Relaxed structures: Hf2FePdCu2Al2

One point defect at a time was put into Hf2FePdCu2Al2: Al vacancy; Hf vacancy; Cu-on-Hf antisite. The perfect cell has 32 atoms. Its lattice was held, and the atoms relaxed.

A neutral Al vacancy in Hf2FePdCu2Al2 (Pmm2), 32-atom cell, spin-polarized, relaxed in r2SCAN:
{"group": "Amm2", "cell": {"a": 8.742, "b": 8.742, "c": 12.575}, "sites": [["Al", "2a", 0, 0, 0.8792], ["Al", "2b", 0.5, 0, 0.3806], ["Al", "2b", 0.5, 0, 0.8799], ["Al", "8f", 0.2509, 0.2491, 0.1193], ["Cu", "4c", 0.2483, 0, 0.2443], ["Cu", "4c", 0.255, 0, 0.7543], ["Cu", "4d", 0, 0.2433, 0.5004], ["Cu", "4e", 0.5, 0.2469, 0.9971], ["Fe", "4c", 0.2524, 0, 0.5066], ["Fe", "4c", 0.253, 0, 0.9967], ["Hf", "2a", 0, 0, 0.1157], ["Hf", "2a", 0, 0, 0.6286], ["Hf", "2b", 0.5, 0, 0.1217], ["Hf", "2b", 0.5, 0, 0.6212], ["Hf", "8f", 0.2462, 0.2446, 0.3783], ["Pd", "4d", 0, 0.2424, 0.2498], ["Pd", "4e", 0.5, 0.2499, 0.7525]]}

A neutral Al vacancy in Hf2FePdCu2Al2 (Pmm2), 32-atom cell, spin-polarized, relaxed in PBEsol:
31
Lattice="-4.3324 0 6.2583 4.3324 0 6.2583 0 8.6645 0" pbc="T T T"
Hf 0 2.166 1.359
Hf 0 6.499 1.499
Cu 0 0.044 3.024
Cu 0 4.289 3.024
Pd -2.048 2.166 3.12
Pd 2.048 2.166 3.12
Pd -2.151 6.498 3.169
Pd 2.151 6.498 3.169
Hf -2.091 0.044 4.759
Hf 2.091 0.044 4.759
Hf -2.091 4.288 4.759
Hf 2.091 4.288 4.759
Al 0 6.498 4.766
Cu -2.188 6.498 6.214
Cu 2.188 6.498 6.214
Cu -2.042 2.166 6.266
Cu 2.042 2.166 6.266
Fe 0 4.348 6.373
Fe 0 8.649 6.373
Al -2.173 4.342 7.76
Al 2.173 4.342 7.76
Hf 0 6.498 7.765
Al -2.173 8.654 7.76
Al 2.173 8.654 7.76
Hf 0 2.166 7.893
Cu 0 4.387 9.477
Cu 0 8.61 9.476
Al 0 2.166 10.975
Al 0 6.498 11.005
Fe 0 4.367 12.444
Fe 0 8.631 12.444

A neutral Hf vacancy in Hf2FePdCu2Al2 (Pmm2), 32-atom cell, spin-polarized, relaxed in r2SCAN:
{"group": "Amm2", "cell": {"a": 8.742, "b": 8.742, "c": 12.575}, "sites": [["Al", "2a", 0, 0, 0.3794], ["Al", "2a", 0, 0, 0.8694], ["Al", "2b", 0.5, 0, 0.3863], ["Al", "2b", 0.5, 0, 0.8865], ["Al", "8f", 0.2563, 0.2453, 0.6204], ["Cu", "4c", 0.1549, 0, 0.1964], ["Cu", "4c", 0.2472, 0, 0.7523], ["Cu", "4d", 0, 0.1674, 0.0366], ["Cu", "4e", 0.5, 0.2468, 0.999], ["Fe", "4c", 0.2472, 0, 0.002], ["Fe", "4c", 0.2561, 0, 0.5037], ["Hf", "2a", 0, 0, 0.6088], ["Hf", "2b", 0.5, 0, 0.1363], ["Hf", "2b", 0.5, 0, 0.6271], ["Hf", "8f", 0.2392, 0.2382, 0.3793], ["Pd", "4d", 0, 0.2475, 0.7431], ["Pd", "4e", 0.5, 0.2454, 0.7604]]}

A neutral Hf vacancy in Hf2FePdCu2Al2 (Pmm2), 32-atom cell, spin-polarized, relaxed in PBEsol:
31
Lattice="-4.3324 0 6.2583 4.3324 0 6.2583 0 8.6645 0" pbc="T T T"
Hf 0 6.499 1.675
Cu 0 0.781 2.442
Cu 0 3.553 2.443
Pd -2.207 6.498 3.274
Pd 2.207 6.498 3.274
Al 0 2.166 4.654
Hf -2.061 0.126 4.809
Hf 2.061 0.126 4.809
Hf -2.062 4.206 4.81
Hf 2.062 4.206 4.81
Al 0 6.498 4.822
Cu -2.189 6.498 6.244
Cu 2.189 6.498 6.244
Fe 0 4.427 6.311
Fe 0 8.57 6.311
Cu -3.034 2.166 6.775
Cu 3.034 2.166 6.775
Hf 0 2.166 7.479
Al -2.124 4.377 7.764
Al 2.124 4.377 7.764
Hf 0 6.498 7.846
Al -2.124 8.619 7.764
Al 2.124 8.619 7.764
Pd -2.116 2.166 9.287
Pd 2.116 2.166 9.287
Cu 0 0.05 9.415
Cu 0 4.281 9.414
Al 0 2.166 10.883
Al 0 6.498 11.109
Fe 0 4.371 12.51
Fe 0 8.626 12.509

A neutral Cu-on-Hf antisite in Hf2FePdCu2Al2 (Pmm2), 32-atom cell, spin-polarized, relaxed in r2SCAN:
32
Lattice="-4.3711 0 6.2876 4.3711 0 6.2876 0 8.7421 0" pbc="T T T"
Fe 0 0.104 0.063
Fe 0 4.267 0.063
Cu 0 2.186 1.478
Hf 0 6.557 1.543
Cu 0 0.164 3.032
Pd -2.053 2.186 3.045
Pd 2.053 2.186 3.045
Cu 0 4.207 3.032
Pd -2.182 6.557 3.19
Pd 2.182 6.557 3.19
Hf -2.17 0.038 4.748
Hf 2.17 0.038 4.748
Hf -2.17 4.333 4.748
Hf 2.17 4.333 4.748
Al 0 6.557 4.773
Al 0 2.186 4.873
Cu -2.183 6.557 6.249
Cu 2.183 6.557 6.249
Fe 0 0.011 6.304
Fe 0 4.36 6.304
Cu -2.298 2.186 6.412
Cu 2.298 2.186 6.412
Hf 0 2.186 7.847
Al -2.169 4.399 7.797
Al 2.169 4.399 7.797
Hf 0 6.557 7.82
Al -2.169 8.714 7.797
Al 2.169 8.714 7.797
Cu 0 4.396 9.434
Cu 0 8.717 9.434
Al 0 2.186 10.991
Al 0 6.557 11.093

A neutral Cu-on-Hf antisite in Hf2FePdCu2Al2 (Pmm2), 32-atom cell, spin-polarized, relaxed in PBEsol:
32
Lattice="-4.3324 0 6.2583 4.3324 0 6.2583 0 8.6645 0" pbc="T T T"
Fe 0 0.111 0.064
Fe 0 4.222 0.064
Hf 0 6.498 1.494
Cu 0 2.166 1.563
Cu 0 0.116 3.041
Pd -2.085 2.166 3.045
Pd 2.085 2.166 3.045
Cu 0 4.217 3.041
Pd -2.165 6.498 3.174
Pd 2.165 6.498 3.174
Al 0 6.498 4.729
Hf -2.164 0.046 4.76
Hf 2.164 0.046 4.76
Al 0 2.166 4.809
Hf -2.164 4.286 4.76
Hf 2.164 4.286 4.76
Cu -2.151 6.498 6.208
Cu 2.151 6.498 6.208
Fe 0 0.007 6.254
Fe 0 4.325 6.254
Cu -2.359 2.166 6.407
Cu 2.359 2.166 6.407
Hf 0 2.166 7.731
Al -2.159 4.359 7.765
Al 2.159 4.359 7.765
Hf 0 6.498 7.753
Al -2.159 8.638 7.765
Al 2.159 8.638 7.765
Cu 0 4.342 9.36
Cu 0 8.655 9.36
Al 0 2.166 10.921
Al 0 6.498 11.028
